Relaxed structures: C14H22CuN4

Hydrostatic pressure was applied to C14H22CuN4. The atoms and the lattice relaxed at each pressure.

C14H22CuN4 (P-1), spin-polarized, relaxed in rVV10 (our DFT code) (doubtful: two programs disagree under rVV10):
{"group": "P-1", "cell": {"a": 7.366, "b": 8.878, "c": 10.615, "alpha": 75.83, "beta": 85.17, "gamma": 87.06}, "sites": [["C", "2i", 0.1199, 0.4142, 0.8332], ["C", "2i", 0.1477, 0.5702, 0.7376], ["C", "2i", 0.1857, 0.6982, 0.7859], ["C", "2i", 0.2132, 0.0886, 0.0839], ["C", "2i", 0.2275, 0.8468, 0.7081], ["C", "2i", 0.2337, 0.9344, 0.1828], ["C", "2i", 0.2677, 0.0577, 0.5316], ["C", "2i", 0.2692, 0.9792, 0.7679], ["C", "2i", 0.3055, 0.8059, 0.1376], ["C", "2i", 0.3244, 0.1121, 0.6497], ["C", "2i", 0.3245, 0.6538, 0.2152], ["C", "2i", 0.3267, 0.4388, 0.389], ["C", "2i", 0.3356, 0.3756, 0.2657], ["C", "2i", 0.3838, 0.5185, 0.1552], ["Cu", "2i", 0.2084, 0.7492, 0.4601], ["H", "2i", 0.014, 0.349, 0.8047], ["H", "2i", 0.0822, 0.4269, 0.9325], ["H", "2i", 0.1003, 0.0863, 0.0226], ["H", "2i", 0.1145, 0.4739, 0.5939], ["H", "2i", 0.1332, 0.0289, 0.324], ["H", "2i", 0.1406, 0.1183, 0.4952], ["H", "2i", 0.1482, 0.01, 0.8254], ["H", "2i", 0.1836, 0.1848, 0.1311], ["H", "2i", 0.1866, 0.6816, 0.891], ["H", "2i", 0.2005, 0.3352, 0.255], ["H", "2i", 0.2164, 0.3856, 0.459], ["H", "2i", 0.247, 0.3429, 0.836], ["H", "2i", 0.2572, 0.2231, 0.6566], ["H", "2i", 0.3155, 0.5246, 0.0659], ["H", "2i", 0.337, 0.1133, 0.0178], ["H", "2i", 0.3407, 0.823, 0.0335], ["H", "2i", 0.3721, 0.0784, 0.4497], ["H", "2i", 0.3783, 0.9443, 0.8348], ["H", "2i", 0.4352, 0.279, 0.2689], ["H", "2i", 0.4548, 0.4161, 0.4385], ["H", "2i", 0.4689, 0.4785, 0.8724], ["H", "2i", 0.472, 0.1286, 0.6418], ["N", "2i", 0.1413, 0.5788, 0.6109], ["N", "2i", 0.1797, 0.9244, 0.3075], ["N", "2i", 0.2363, 0.8893, 0.5787], ["N", "2i", 0.292, 0.6086, 0.3439]]}

C14H22CuN4 (P-1), spin-polarized, relaxed in r2SCAN+D3(BJ)-ATM (our DFT code):
{"group": "P-1", "cell": {"a": 7.386, "b": 8.861, "c": 10.644, "alpha": 75.77, "beta": 85.39, "gamma": 86.44}, "sites": [["C", "2i", 0.1226, 0.4183, 0.8255], ["C", "2i", 0.1515, 0.5734, 0.7312], ["C", "2i", 0.1901, 0.6999, 0.7796], ["C", "2i", 0.2076, 0.0885, 0.0859], ["C", "2i", 0.2302, 0.9349, 0.184], ["C", "2i", 0.2302, 0.8476, 0.7022], ["C", "2i", 0.2672, 0.0568, 0.5277], ["C", "2i", 0.2723, 0.9788, 0.7614], ["C", "2i", 0.301, 0.8068, 0.1387], ["C", "2i", 0.3201, 0.6553, 0.2162], ["C", "2i", 0.3244, 0.4416, 0.3879], ["C", "2i", 0.3256, 0.1107, 0.6443], ["C", "2i", 0.3313, 0.3787, 0.2659], ["C", "2i", 0.3804, 0.5204, 0.1571], ["Cu", "2i", 0.209, 0.7511, 0.4576], ["H", "2i", 0.0174, 0.3557, 0.7961], ["H", "2i", 0.0858, 0.4309, 0.9238], ["H", "2i", 0.0936, 0.0873, 0.0267], ["H", "2i", 0.1164, 0.4792, 0.5891], ["H", "2i", 0.1322, 0.0287, 0.3236], ["H", "2i", 0.1407, 0.1184, 0.4921], ["H", "2i", 0.1524, 0.0101, 0.8183], ["H", "2i", 0.1807, 0.1846, 0.1326], ["H", "2i", 0.192, 0.6833, 0.8836], ["H", "2i", 0.1965, 0.3419, 0.2548], ["H", "2i", 0.2169, 0.3884, 0.4576], ["H", "2i", 0.2481, 0.3456, 0.8285], ["H", "2i", 0.2594, 0.2217, 0.6511], ["H", "2i", 0.3148, 0.5277, 0.0675], ["H", "2i", 0.3285, 0.1111, 0.0193], ["H", "2i", 0.3348, 0.8238, 0.0356], ["H", "2i", 0.3694, 0.077, 0.4462], ["H", "2i", 0.3808, 0.9428, 0.8279], ["H", "2i", 0.4284, 0.2805, 0.2694], ["H", "2i", 0.4524, 0.4184, 0.4362], ["H", "2i", 0.4719, 0.1255, 0.6362], ["H", "2i", 0.4731, 0.478, 0.8677], ["N", "2i", 0.1452, 0.5827, 0.6057], ["N", "2i", 0.1796, 0.9248, 0.3076], ["N", "2i", 0.2366, 0.8897, 0.5742], ["N", "2i", 0.2874, 0.6105, 0.3434]]}

C14H22CuN4 (P-1), at 0.5 GPa, spin-polarized, relaxed in r2SCAN+D3(BJ) (our DFT code) (doubtful: two programs disagree under rVV10):
{"group": "P-1", "cell": {"a": 7.193, "b": 8.758, "c": 10.505, "alpha": 75.91, "beta": 85.28, "gamma": 86.61}, "sites": [["C", "2i", 0.1253, 0.4126, 0.8325], ["C", "2i", 0.152, 0.5696, 0.737], ["C", "2i", 0.189, 0.6984, 0.7858], ["C", "2i", 0.2106, 0.0887, 0.0833], ["C", "2i", 0.2292, 0.8475, 0.7069], ["C", "2i", 0.2318, 0.9337, 0.1824], ["C", "2i", 0.2668, 0.0576, 0.5292], ["C", "2i", 0.2734, 0.9806, 0.7659], ["C", "2i", 0.3038, 0.8039, 0.1366], ["C", "2i", 0.3213, 0.6509, 0.2149], ["C", "2i", 0.3236, 0.4362, 0.3894], ["C", "2i", 0.3238, 0.1144, 0.6469], ["C", "2i", 0.3297, 0.3712, 0.2666], ["C", "2i", 0.3779, 0.5135, 0.1553], ["Cu", "2i", 0.2083, 0.7486, 0.4594], ["H", "2i", 0.019, 0.3466, 0.8035], ["H", "2i", 0.0872, 0.425, 0.9321], ["H", "2i", 0.0931, 0.0883, 0.0238], ["H", "2i", 0.1169, 0.4734, 0.5934], ["H", "2i", 0.1307, 0.029, 0.3237], ["H", "2i", 0.1376, 0.1192, 0.492], ["H", "2i", 0.1524, 0.011, 0.8259], ["H", "2i", 0.1844, 0.1862, 0.1304], ["H", "2i", 0.1911, 0.6824, 0.891], ["H", "2i", 0.1912, 0.3325, 0.2571], ["H", "2i", 0.2123, 0.3835, 0.4599], ["H", "2i", 0.2528, 0.2252, 0.6544], ["H", "2i", 0.2557, 0.3415, 0.8347], ["H", "2i", 0.3062, 0.5205, 0.0664], ["H", "2i", 0.3347, 0.1106, 0.0156], ["H", "2i", 0.3382, 0.8202, 0.0322], ["H", "2i", 0.3725, 0.0774, 0.4471], ["H", "2i", 0.3874, 0.9452, 0.8308], ["H", "2i", 0.4297, 0.2726, 0.2694], ["H", "2i", 0.4544, 0.4122, 0.4387], ["H", "2i", 0.4728, 0.4853, 0.8734], ["H", "2i", 0.4731, 0.1332, 0.6378], ["N", "2i", 0.1456, 0.5785, 0.61], ["N", "2i", 0.1789, 0.9238, 0.3075], ["N", "2i", 0.2348, 0.8889, 0.5773], ["N", "2i", 0.2881, 0.6069, 0.3437]]}

C14H22CuN4 (P-1), at 0.5 GPa, spin-polarized, relaxed in rVV10 (VASP) (doubtful: two programs disagree under rVV10):
{"group": "P-1", "cell": {"a": 7.169, "b": 8.766, "c": 10.492, "alpha": 76.04, "beta": 85.4, "gamma": 87.13}, "sites": [["C", "2i", 0.1218, 0.4096, 0.8383], ["C", "2i", 0.1471, 0.5674, 0.7417], ["C", "2i", 0.1844, 0.6978, 0.7905], ["C", "2i", 0.2136, 0.09, 0.081], ["C", "2i", 0.2267, 0.8477, 0.7116], ["C", "2i", 0.2342, 0.9344, 0.1808], ["C", "2i", 0.267, 0.0597, 0.5326], ["C", "2i", 0.271, 0.9821, 0.7713], ["C", "2i", 0.3077, 0.8041, 0.1353], ["C", "2i", 0.324, 0.1168, 0.6518], ["C", "2i", 0.3258, 0.6503, 0.2138], ["C", "2i", 0.3278, 0.4339, 0.3898], ["C", "2i", 0.3342, 0.3686, 0.2657], ["C", "2i", 0.382, 0.5123, 0.1533], ["Cu", "2i", 0.2075, 0.7476, 0.4611], ["H", "2i", 0.0139, 0.342, 0.8103], ["H", "2i", 0.084, 0.4226, 0.9387], ["H", "2i", 0.0962, 0.0885, 0.0199], ["H", "2i", 0.1134, 0.469, 0.5965], ["H", "2i", 0.1303, 0.0303, 0.3234], ["H", "2i", 0.1369, 0.1206, 0.4946], ["H", "2i", 0.1485, 0.0127, 0.8311], ["H", "2i", 0.1852, 0.1877, 0.1287], ["H", "2i", 0.1856, 0.6818, 0.8966], ["H", "2i", 0.1949, 0.3278, 0.2562], ["H", "2i", 0.2146, 0.3814, 0.4607], ["H", "2i", 0.2527, 0.228, 0.659], ["H", "2i", 0.2534, 0.339, 0.8406], ["H", "2i", 0.3084, 0.5183, 0.0644], ["H", "2i", 0.3398, 0.114, 0.0136], ["H", "2i", 0.3431, 0.8205, 0.0302], ["H", "2i", 0.3746, 0.0799, 0.4504], ["H", "2i", 0.3854, 0.9475, 0.8373], ["H", "2i", 0.436, 0.2707, 0.2684], ["H", "2i", 0.4595, 0.4104, 0.4397], ["H", "2i", 0.4676, 0.4858, 0.8766], ["H", "2i", 0.4748, 0.136, 0.6434], ["N", "2i", 0.1403, 0.5752, 0.6137], ["N", "2i", 0.1781, 0.9247, 0.3066], ["N", "2i", 0.2349, 0.8897, 0.5808], ["N", "2i", 0.2937, 0.6055, 0.3438]]}

C14H22CuN4 (P-1), at 1 GPa, spin-polarized, relaxed in r2SCAN+D3(BJ) (our DFT code):
{"group": "P-1", "cell": {"a": 7.068, "b": 8.711, "c": 10.427, "alpha": 75.98, "beta": 85.03, "gamma": 86.73}, "sites": [["C", "2i", 0.129, 0.4084, 0.8374], ["C", "2i", 0.1526, 0.5665, 0.7411], ["C", "2i", 0.1881, 0.697, 0.7898], ["C", "2i", 0.2138, 0.0872, 0.0825], ["C", "2i", 0.2282, 0.8468, 0.7098], ["C", "2i", 0.234, 0.9316, 0.1823], ["C", "2i", 0.2656, 0.0576, 0.5306], ["C", "2i", 0.2737, 0.9809, 0.7688], ["C", "2i", 0.3057, 0.8005, 0.1362], ["C", "2i", 0.3212, 0.1164, 0.6488], ["C", "2i", 0.3212, 0.6468, 0.2155], ["C", "2i", 0.3221, 0.4319, 0.3916], ["C", "2i", 0.3281, 0.3657, 0.2683], ["C", "2i", 0.3756, 0.5083, 0.1552], ["Cu", "2i", 0.2085, 0.7462, 0.4615], ["H", "2i", 0.022, 0.3405, 0.8088], ["H", "2i", 0.0898, 0.4206, 0.9379], ["H", "2i", 0.0939, 0.0879, 0.0228], ["H", "2i", 0.1187, 0.469, 0.5967], ["H", "2i", 0.1315, 0.0278, 0.3246], ["H", "2i", 0.1347, 0.1184, 0.492], ["H", "2i", 0.1519, 0.0102, 0.831], ["H", "2i", 0.1876, 0.325, 0.2606], ["H", "2i", 0.1884, 0.1853, 0.13], ["H", "2i", 0.19, 0.6814, 0.8957], ["H", "2i", 0.2077, 0.3799, 0.4624], ["H", "2i", 0.2449, 0.2259, 0.6566], ["H", "2i", 0.2626, 0.3387, 0.839], ["H", "2i", 0.2988, 0.5148, 0.0677], ["H", "2i", 0.3401, 0.1084, 0.0137], ["H", "2i", 0.3402, 0.8165, 0.031], ["H", "2i", 0.3747, 0.0769, 0.4484], ["H", "2i", 0.3915, 0.9463, 0.8322], ["H", "2i", 0.431, 0.2678, 0.2707], ["H", "2i", 0.4547, 0.4079, 0.4414], ["H", "2i", 0.4723, 0.139, 0.6392], ["H", "2i", 0.4735, 0.4907, 0.8771], ["N", "2i", 0.1468, 0.5749, 0.6132], ["N", "2i", 0.1797, 0.9219, 0.3084], ["N", "2i", 0.2336, 0.8882, 0.5793], ["N", "2i", 0.2881, 0.6032, 0.3454]]}

C14H22CuN4 (P-1), at 1 GPa, spin-polarized, relaxed in r2SCAN+D3(BJ)-ATM (our DFT code):
{"group": "P-1", "cell": {"a": 7.09, "b": 8.746, "c": 10.459, "alpha": 75.85, "beta": 84.85, "gamma": 86.54}, "sites": [["C", "2i", 0.1304, 0.4095, 0.8368], ["C", "2i", 0.1549, 0.567, 0.7407], ["C", "2i", 0.1898, 0.6969, 0.7891], ["C", "2i", 0.2142, 0.0866, 0.0827], ["C", "2i", 0.2291, 0.8463, 0.7091], ["C", "2i", 0.2333, 0.931, 0.1823], ["C", "2i", 0.2653, 0.0569, 0.5301], ["C", "2i", 0.2743, 0.9798, 0.7677], ["C", "2i", 0.3043, 0.8004, 0.1362], ["C", "2i", 0.3196, 0.6471, 0.2153], ["C", "2i", 0.3202, 0.1154, 0.6479], ["C", "2i", 0.3205, 0.4325, 0.3913], ["C", "2i", 0.3269, 0.3667, 0.2683], ["C", "2i", 0.3739, 0.509, 0.1553], ["Cu", "2i", 0.2089, 0.7465, 0.4612], ["H", "2i", 0.0238, 0.342, 0.8084], ["H", "2i", 0.091, 0.4215, 0.937], ["H", "2i", 0.0936, 0.0881, 0.0243], ["H", "2i", 0.1207, 0.4702, 0.597], ["H", "2i", 0.1325, 0.0273, 0.3243], ["H", "2i", 0.1347, 0.1175, 0.4915], ["H", "2i", 0.1534, 0.0082, 0.8311], ["H", "2i", 0.1869, 0.3262, 0.2608], ["H", "2i", 0.1911, 0.1845, 0.13], ["H", "2i", 0.192, 0.6812, 0.8947], ["H", "2i", 0.2061, 0.3809, 0.462], ["H", "2i", 0.2418, 0.2237, 0.6561], ["H", "2i", 0.264, 0.34, 0.8382], ["H", "2i", 0.2971, 0.5157, 0.0682], ["H", "2i", 0.3387, 0.8163, 0.0312], ["H", "2i", 0.3396, 0.1067, 0.0132], ["H", "2i", 0.3746, 0.0761, 0.4482], ["H", "2i", 0.3929, 0.9453, 0.8299], ["H", "2i", 0.4299, 0.2691, 0.2708], ["H", "2i", 0.4526, 0.4081, 0.4409], ["H", "2i", 0.4705, 0.1397, 0.6378], ["H", "2i", 0.4755, 0.4902, 0.8773], ["N", "2i", 0.1485, 0.5757, 0.6132], ["N", "2i", 0.1801, 0.9216, 0.3082], ["N", "2i", 0.234, 0.8879, 0.5789], ["N", "2i", 0.2869, 0.6036, 0.345]]}
